Relaxed structures: CoPt2NiAl4

Superlattices of CoPt2NiAl4 and CoAg2NiAl4 were built with (001) interfaces. Each has n planes of Pt and then n of Ag, and n was varied. Indices refer to the conventional cell of the ordered crystal (Pmmm). On the tetragonal axes of the simpler crystal in which Co and Ni aren't told apart, (001) is of the type {100}. Each stands free: its atoms and lattice relaxed, so the two kinds of layer share one in-plane lattice. The two pure crystals are given unstrained, in the same structure.

CoPt2NiAl4 (Pmmm), spin-polarized, relaxed in rVV10:
{"group": "Pmmm", "cell": {"a": 3.002, "b": 5.952, "c": 6.055}, "sites": [["Al", "4v", 0.5, 0.2718, 0.251], ["Co", "1g", 0, 0.5, 0.5], ["Ni", "1e", 0, 0.5, 0], ["Pt", "1a", 0, 0, 0], ["Pt", "1c", 0, 0, 0.5]]}

CoAgPtNiAl4 (Pmmm), 1 + 1 superlattice, spin-polarized, relaxed in rVV10:
{"group": "Pmmm", "cell": {"a": 2.922, "b": 5.935, "c": 6.388}, "sites": [["Ag", "1a", 0, 0, 0], ["Al", "4v", 0.5, 0.2577, 0.2815], ["Co", "1g", 0, 0.5, 0.5], ["Ni", "1c", 0, 0, 0.5], ["Pt", "1e", 0, 0.5, 0]]}

CoAgPtNiAl4 (Pmm2), 2 + 2 superlattice, relaxed in rVV10:
{"group": "Pmm2", "cell": {"a": 2.872, "b": 6.571, "c": 11.768}, "sites": [["Ag", "1a", 0, 0, 0.0033], ["Ag", "1a", 0, 0, 0.246], ["Al", "2h", 0.5, 0.2665, 0.6253], ["Al", "2h", 0.5, 0.2819, 0.3813], ["Al", "2h", 0.5, 0.2852, 0.8661], ["Al", "2h", 0.5, 0.2974, 0.1273], ["Co", "1b", 0, 0.5, 0.2615], ["Co", "1b", 0, 0.5, 0.7395], ["Ni", "1b", 0, 0.5, 0.5068], ["Ni", "1b", 0, 0.5, 0.9914], ["Pt", "1a", 0, 0, 0.4962], ["Pt", "1a", 0, 0, 0.7551]]}

CoAg2NiAl4 (Pmmm), spin-polarized, relaxed in rVV10:
{"group": "Pmmm", "cell": {"a": 2.905, "b": 5.824, "c": 6.786}, "sites": [["Ag", "1a", 0, 0, 0], ["Ag", "1e", 0, 0.5, 0], ["Al", "4v", 0.5, 0.2522, 0.292], ["Co", "1g", 0, 0.5, 0.5], ["Ni", "1c", 0, 0, 0.5]]}
